Relaxed structures: SiO2

In SiO2, a fraction x of the Si atoms was replaced by Ge. Every composition used one cell of 12 atoms with 4 of these sites, and the atoms and the lattice relaxed.

Si3GeO8 (P-4), relaxed in HSE06 (VASP):
{"group": "P-4", "cell": {"a": 5.016, "c": 7.431}, "sites": [["Ge", "1b", 0, 0, 0.5], ["O", "4h", 0.1076, 0.7419, 0.3657], ["O", "4h", 0.2493, 0.4055, 0.1206], ["Si", "1c", 0.5, 0.5, 0], ["Si", "2g", 0, 0.5, 0.2424]]}

SiGeO4 (I-4), relaxed in PBEsol+D3(BJ) (GPAW):
{"group": "I-4", "cell": {"a": 4.88, "c": 7.436}, "sites": [["Ge", "2c", 0, 0.5, 0.25], ["O", "8g", 0.1501, 0.2384, 0.1203], ["Si", "2a", 0, 0, 0]]}

SiGe3O8 (P-4), relaxed in HSE06 (VASP):
{"group": "P-4", "cell": {"a": 5.069, "c": 7.564}, "sites": [["Ge", "1d", 0.5, 0.5, 0.5], ["Ge", "2g", 0, 0.5, 0.2429], ["O", "4h", 0.1186, 0.2404, 0.1169], ["O", "4h", 0.251, 0.633, 0.3707], ["Si", "1a", 0, 0, 0]]}

SiGe3O8 (P-4), relaxed in PBEsol (VASP):
{"group": "P-4", "cell": {"a": 5.015, "c": 7.52}, "sites": [["Ge", "1d", 0.5, 0.5, 0.5], ["Ge", "2g", 0, 0.5, 0.2434], ["O", "4h", 0.1335, 0.24, 0.1171], ["O", "4h", 0.251, 0.6492, 0.371], ["Si", "1a", 0, 0, 0]]}

GeO2 (I-42d), relaxed in PBEsol+D3(BJ) (GPAW):
{"group": "I-42d", "cell": {"a": 4.99, "c": 7.47}, "sites": [["Ge", "4a", 0, 0, 0], ["O", "8d", 0.1682, 0.25, 0.125]]}
